Crystal record: In4Al4As3Sb5 (Pmm2)

In4Al4As3Sb5 was modelled from In4Ga4As3Sb5 (Pmm2; itself made from InGaSb2 by substitution) by replacing Ga by Al.

Method
PBEsol: plane-wave DFT (VASP), gave the structure
PET-OMat-S: machine-learned potential, relaxed for itself
TPSS: meta-GGA DFT (VASP), at the PBEsol geometry
LDA: plane-wave DFT (GPAW), at the PBEsol geometry

Computing times, on virtual CPUs of a shared server
Method | k-points | One run
PBEsol (VASP) | 7×7×1 | not given
LDA (GPAW) | 7×7×1 | 4.3 min on 4 CPUs
TPSS (VASP) | 7×7×1 | not given
PET-OMat-S | n/a | under 1 s on 1 CPU
One run is the wall time to compute the 16-atom cell from scratch, at fixed geometry with those k-points, plus any analysis of its bands, orbitals and charges, which differs between methods.

Properties
Property | Method and value
Band gap (eV) | PBEsol gives 0.22, TPSS gives 0.44, LDA gives 0.12
Formation energy (eV/atom) | PBEsol gives −0.147, PET-OMat-S gives −0.182
Volume per atom (Å³) | PBEsol gives 29.28, PET-OMat-S gives 30.51
Bulk modulus (GPa) | PET-OMat-S gives 47

The PBEsol gap is so narrow that the bands may be crossed or inverted.

Stability
At 0 K, PET-OMat-S finds no imaginary vibration in a supercell of 64 atoms.

Structure
Orthorhombic, Pmm2 (No. 25), with a = 4.359 Å, b = 4.371 Å, c = 24.590 Å
Al 1a (0, 0, 0.0022), 1a (0, 0, 0.7559), 1a (0, 0, 0.4912), 1a (0, 0, 0.2463)
As 1c (1/2, 0, 0.9500), 1b (0, 1/2, 0.2973), 1c (1/2, 0, 0.1952)
In 1d (1/2, 1/2, 0.8883), 1d (1/2, 1/2, 0.6236), 1d (1/2, 1/2, 0.3590), 1d (1/2, 1/2, 0.1338)
Sb 1b (0, 1/2, 0.8177), 1c (1/2, 0, 0.6937), 1b (0, 1/2, 0.5532), 1c (1/2, 0, 0.4292), 1b (0, 1/2, 0.0635)